Relaxed structures: PtPb3Se3Te

In PtPb3Se3Te, every Pb atom was replaced by Zn, Cd or Hg. Each began in the structure of PtPb3Se3Te, and the atoms and the lattice relaxed within its symmetry.

PtPb3Se3Te (P4/mmm), unstable to distortion according to a learned potential, relaxed in r2SCAN (VASP):
{"group": "P4/mmm", "cell": {"a": 6.079, "c": 5.902}, "sites": [["Pb", "1a", 0, 0, 0], ["Pb", "2e", 0, 0.5, 0.5], ["Pt", "1c", 0.5, 0.5, 0], ["Se", "1b", 0, 0, 0.5], ["Se", "2f", 0, 0.5, 0], ["Te", "1d", 0.5, 0.5, 0.5]]}

PtPb3Se3Te (P4/mmm), unstable to distortion according to a learned potential, relaxed in RPBE (SIESTA):
{"group": "P4/mmm", "cell": {"a": 6.243, "c": 6.079}, "sites": [["Pb", "1a", 0, 0, 0], ["Pb", "2e", 0, 0.5, 0.5], ["Pt", "1c", 0.5, 0.5, 0], ["Se", "1b", 0, 0, 0.5], ["Se", "2f", 0, 0.5, 0], ["Te", "1d", 0.5, 0.5, 0.5]]}

PtZn3Se3Te (P4/mmm), unstable to distortion according to a learned potential, relaxed in PBEsol (GPAW):
{"group": "P4/mmm", "cell": {"a": 5.338, "c": 5.348}, "sites": [["Pt", "1c", 0.5, 0.5, 0], ["Se", "1b", 0, 0, 0.5], ["Se", "2f", 0, 0.5, 0], ["Te", "1d", 0.5, 0.5, 0.5], ["Zn", "1a", 0, 0, 0], ["Zn", "2e", 0, 0.5, 0.5]]}

PtZn3Se3Te (P4/mmm), unstable to distortion according to a learned potential, relaxed in RPBE (SIESTA):
{"group": "P4/mmm", "cell": {"a": 5.551, "c": 5.548}, "sites": [["Pt", "1c", 0.5, 0.5, 0], ["Se", "1b", 0, 0, 0.5], ["Se", "2f", 0, 0.5, 0], ["Te", "1d", 0.5, 0.5, 0.5], ["Zn", "1a", 0, 0, 0], ["Zn", "2e", 0, 0.5, 0.5]]}

PtCd3Se3Te (P4/mmm), unstable to distortion according to a learned potential, relaxed in r2SCAN (VASP):
{"group": "P4/mmm", "cell": {"a": 5.695, "c": 5.612}, "sites": [["Cd", "1a", 0, 0, 0], ["Cd", "2e", 0, 0.5, 0.5], ["Pt", "1c", 0.5, 0.5, 0], ["Se", "1b", 0, 0, 0.5], ["Se", "2f", 0, 0.5, 0], ["Te", "1d", 0.5, 0.5, 0.5]]}

PtCd3Se3Te (P4/mmm), unstable to distortion according to a learned potential, relaxed in RPBE (SIESTA):
{"group": "P4/mmm", "cell": {"a": 5.841, "c": 5.761}, "sites": [["Cd", "1a", 0, 0, 0], ["Cd", "2e", 0, 0.5, 0.5], ["Pt", "1c", 0.5, 0.5, 0], ["Se", "1b", 0, 0, 0.5], ["Se", "2f", 0, 0.5, 0], ["Te", "1d", 0.5, 0.5, 0.5]]}

PtHg3Se3Te (P4/mmm), unstable to distortion according to a learned potential, relaxed in r2SCAN (VASP):
{"group": "P4/mmm", "cell": {"a": 5.729, "c": 5.647}, "sites": [["Hg", "1a", 0, 0, 0], ["Hg", "2e", 0, 0.5, 0.5], ["Pt", "1c", 0.5, 0.5, 0], ["Se", "1b", 0, 0, 0.5], ["Se", "2f", 0, 0.5, 0], ["Te", "1d", 0.5, 0.5, 0.5]]}

PtHg3Se3Te (P4/mmm), unstable to distortion according to a learned potential, relaxed in RPBE (SIESTA):
{"group": "P4/mmm", "cell": {"a": 5.879, "c": 5.804}, "sites": [["Hg", "1a", 0, 0, 0], ["Hg", "2e", 0, 0.5, 0.5], ["Pt", "1c", 0.5, 0.5, 0], ["Se", "1b", 0, 0, 0.5], ["Se", "2f", 0, 0.5, 0], ["Te", "1d", 0.5, 0.5, 0.5]]}

PtHg3Se3Te (P4/mmm), held on the lattice of PtPb3Se3Te, relaxed in r2SCAN (VASP):
{"group": "P4/mmm", "cell": {"a": 6.079, "c": 5.902}, "sites": [["Hg", "1a", 0, 0, 0], ["Hg", "2e", 0, 0.5, 0.5], ["Pt", "1c", 0.5, 0.5, 0], ["Se", "1b", 0, 0, 0.5], ["Se", "2f", 0, 0.5, 0], ["Te", "1d", 0.5, 0.5, 0.5]]}

PtHg3Se3Te (P4/mmm), held on the lattice of PtPb3Se3Te, relaxed in PBEsol (GPAW):
{"group": "P4/mmm", "cell": {"a": 5.987, "c": 5.827}, "sites": [["Hg", "1a", 0, 0, 0], ["Hg", "2e", 0, 0.5, 0.5], ["Pt", "1c", 0.5, 0.5, 0], ["Se", "1b", 0, 0, 0.5], ["Se", "2f", 0, 0.5, 0], ["Te", "1d", 0.5, 0.5, 0.5]]}

PtHg3Se3Te (P4/mmm), held on the lattice of PtPb3Se3Te, relaxed in RPBE (SIESTA):
{"group": "P4/mmm", "cell": {"a": 6.243, "c": 6.078}, "sites": [["Hg", "1a", 0, 0, 0], ["Hg", "2e", 0, 0.5, 0.5], ["Pt", "1c", 0.5, 0.5, 0], ["Se", "1b", 0, 0, 0.5], ["Se", "2f", 0, 0.5, 0], ["Te", "1d", 0.5, 0.5, 0.5]]}
